Relaxed structures: VNi2Pb

In VNi2Pb, every Ni atom was replaced by Co or Pd. Each began in the structure of VNi2Pb, and the atoms and the lattice relaxed within its symmetry.

VPd2Pb (Fm-3m), held on the lattice of VNi2Pb, spin-polarized, relaxed in PBE (VASP):
{"group": "Fm-3m", "cell": {"a": 6.172}, "sites": [["Pb", "4b", 0, 0, 0.5], ["Pd", "8c", 0.25, 0.25, 0.25], ["V", "4a", 0, 0, 0]]}
